Tetragonal Mg2NbRh4In from first principles

This crystal was built from Mg2TiRh4In (P4/mmm) by replacing Ti by Nb.

How was it computed?
We optimised the atoms and lattice with plane-wave r2SCAN in our DFT code, keeping the symmetry. For comparison we relaxed it with PBEsol (our DFT code).

Computing times, on virtual CPUs of a shared AMD EPYC server
Method | k-points | One run
r2SCAN (our DFT code) | 8×8×6 | 67 s on 1 CPU
PBEsol (our DFT code) | 8×8×6 | 39 s on 1 CPU
SCAN+rVV10 (VASP) | 8×8×6 | not given
LAK (VASP) | 8×8×6 | not given
HSE06 (our DFT code) | 7×7×5 | 60 s on 4 CPUs
One run is the wall time to compute the 8-atom cell from scratch, at fixed geometry with those k-points, plus any analysis of its bands, orbitals and charges, which differs between methods.

The resistivity is only the part that phonons cause in a perfect, ordered crystal, by the Boltzmann equation with harmonic phonons and no thermal expansion. In tests, half of 74 compounds measured 1.1 to 2 times r2SCAN's value, or 1.2 to 2.1 times PBEsol's, in part from their defects. A quarter measured more, carbides often several times as much, and a few about a third less than was computed. The mean over directions is the inverse of the mean conductivity, and is near a polycrystal's value.

Where are the atoms?
data_Mg2NbRh4In
_symmetry_space_group_name_H-M 'P4/mmm'
_symmetry_Int_Tables_number 123
_cell_length_a 4.369
_cell_length_b 4.369
_cell_length_c 6.453
_cell_angle_alpha 90
_cell_angle_beta 90
_cell_angle_gamma 90
loop_
_atom_site_label
_atom_site_fract_x
_atom_site_fract_y
_atom_site_fract_z
Mg1 0 0 0
Mg2 0.5 0.5 0.5
Nb1 0 0 0.5
Rh1 0 0.5 0.2594
In1 0.5 0.5 0

What does the calculation predict?
Property | Method and value
Formation energy (eV/atom) | r2SCAN gives −0.627, PBEsol gives −0.549
Volume per atom (Å³) | r2SCAN gives 15.40, PBEsol gives 15.20
Resistivity from phonons at 300 K (mean over directions), in μΩ cm | r2SCAN gives 11.41, PBEsol gives 13.27
Bulk modulus (GPa) | PBEsol gives 173

It has no band gap in r2SCAN, and the states at the Fermi level are mainly Rh d and Nb d. It has none in HSE06 either.

What is known of its stability?
At 0 K, r2SCAN finds no imaginary vibration in a supercell of 144 atoms.